Relaxed structures: SrAl2Si2

One point defect at a time was put into SrAl2Si2: Sr-on-Al antisite; Sr interstitial; N interstitial. The perfect cell has 45 atoms. Its lattice was held, and the atoms relaxed.

A neutral Sr-on-Al antisite in SrAl2Si2 (P-3m1), 45-atom cell, relaxed in PBE (VASP):
{"group": "R3m", "cell": {"a": 12.622, "c": 22.31}, "sites": [["Al", "3a", 0, 0, 0.2361], ["Al", "3a", 0, 0, 0.571], ["Al", "9b", 0.108, 0.554, 0.6509], ["Al", "9b", 0.111, 0.222, 0.6547], ["Al", "9b", 0.111, 0.5555, 0.9861], ["Al", "18c", 0.0001, 0.3379, 0.904], ["Si", "3a", 0, 0, 0.0212], ["Si", "3a", 0, 0, 0.3525], ["Si", "3a", 0, 0, 0.6891], ["Si", "9b", 0.0801, 0.54, 0.5348], ["Si", "9b", 0.1104, 0.5552, 0.8698], ["Si", "9b", 0.1107, 0.2215, 0.5384], ["Si", "18c", 0.001, 0.334, 0.0197], ["Sr", "3a", 0, 0, 0.8921], ["Sr", "9b", 0.2156, 0.1078, 0.1091], ["Sr", "9b", 0.2185, 0.437, 0.443], ["Sr", "9b", 0.2222, 0.1111, 0.4452]]}

A neutral Sr interstitial in SrAl2Si2 (P-3m1), 45-atom cell, relaxed in PBE (VASP):
{"group": "R-3m", "cell": {"a": 12.622, "c": 22.31}, "sites": [["Al", "18h", 0.0885, 0.5442, 0.6201], ["Al", "18h", 0.1083, 0.2167, 0.6267], ["Al", "18h", 0.1092, 0.5546, 0.9578], ["Si", "18h", 0.1035, 0.5517, 0.738], ["Si", "18h", 0.1055, 0.211, 0.7449], ["Si", "18h", 0.1106, 0.2211, 0.4068], ["Sr", "3a", 0, 0, 0], ["Sr", "3b", 0, 0, 0.5], ["Sr", "6c", 0, 0, 0.1632], ["Sr", "18g", 0, 0.3305, 0.5]]}

A neutral N interstitial in SrAl2Si2 (P-3m1), 45-atom cell, relaxed in PBE (VASP):
46
Lattice="0 7.2874 7.4367 -6.3111 3.6437 -7.4367 -6.3111 -3.6437 7.4367" pbc="T T T"
Al -8.391 2.424 -2.762
Al -4.183 2.421 -2.793
Al -6.379 6.112 -2.692
Si -4.247 4.881 -2.164
Si -10.489 1.197 -2.082
Si -6.282 1.209 -2.04
Si -2.083 1.228 -1.998
Si -8.449 4.84 -1.988
Si -6.312 8.54 -1.988
Sr -4.172 -0.003 0.036
Sr -6.286 3.638 0.003
Sr -2.171 3.682 -0.005
Sr -8.405 7.282 0.038
Sr -12.545 0.057 0.082
Sr -10.529 3.548 0.082
N -11.477 1.768 1.496
Si -8.242 2.389 2.07
Si -4.207 2.428 2.089
Si -6.289 6.06 2.068
Al -10.287 1.081 2.697
Al -6.231 1.179 2.842
Al -2.184 1.182 2.838
Al -8.369 4.812 2.801
Al -4.194 4.85 2.83
Al -6.248 8.486 2.801
Al -8.395 2.412 4.644
Al -6.286 -1.229 4.674
Al -4.22 2.417 4.698
Al -10.502 6.055 4.674
Al -6.304 6.069 4.674
Al -2.1 6.09 4.698
Si -6.313 1.19 5.439
Si -8.396 4.836 5.397
Si -4.201 4.855 5.417
Sr -10.501 3.625 7.44
Sr -8.378 7.266 7.442
Sr -6.291 3.615 7.473
Si -8.414 2.429 9.526
Si -4.17 2.385 9.516
Si -10.397 5.943 9.507
Si -6.251 6.038 9.519
Si -2.047 6.062 9.516
Si -6.517 -1.095 9.651
Al -4.143 4.821 10.234
Al -6.323 1.301 10.274
Al -8.344 4.807 10.278
